Relaxed structures: Sr4P2O

Biaxial strain was applied to Sr4P2O in the (001) plane. Positive strain is tensile. Indices refer to the conventional cell of the ordered crystal (I4/mmm). The atoms and the rest of the lattice relaxed, so that the only stress is the imposed one.

Sr4P2O (I4/mmm), +1.5% biaxial strain in the (001) plane, relaxed in PBE (Quantum ESPRESSO):
{"group": "I4/mmm", "cell": {"a": 4.897, "c": 15.911}, "sites": [["O", "2b", 0, 0, 0.5], ["P", "4e", 0, 0, 0.1346], ["Sr", "4c", 0, 0.5, 0], ["Sr", "4e", 0, 0, 0.3242]]}

Sr4P2O (I4/mmm), +3% biaxial strain in the (001) plane, relaxed in PBE (Quantum ESPRESSO):
{"group": "I4/mmm", "cell": {"a": 4.969, "c": 15.795}, "sites": [["O", "2b", 0, 0, 0.5], ["P", "4e", 0, 0, 0.1339], ["Sr", "4c", 0, 0.5, 0], ["Sr", "4e", 0, 0, 0.3244]]}

Sr4P2O (I4/mmm), +4.5% biaxial strain in the (001) plane, relaxed in PBE (Quantum ESPRESSO):
{"group": "I4/mmm", "cell": {"a": 5.042, "c": 15.682}, "sites": [["O", "2b", 0, 0, 0.5], ["P", "4e", 0, 0, 0.1333], ["Sr", "4c", 0, 0.5, 0], ["Sr", "4e", 0, 0, 0.3245]]}

Sr4P2O (I4/mmm), +4.5% biaxial strain in the (001) plane, other dimensions held, relaxed in PBE (Quantum ESPRESSO):
{"group": "I4/mmm", "cell": {"a": 5.042, "c": 16.032}, "sites": [["O", "2b", 0, 0, 0.5], ["P", "4e", 0, 0, 0.1338], ["Sr", "4c", 0, 0.5, 0], ["Sr", "4e", 0, 0, 0.3241]]}
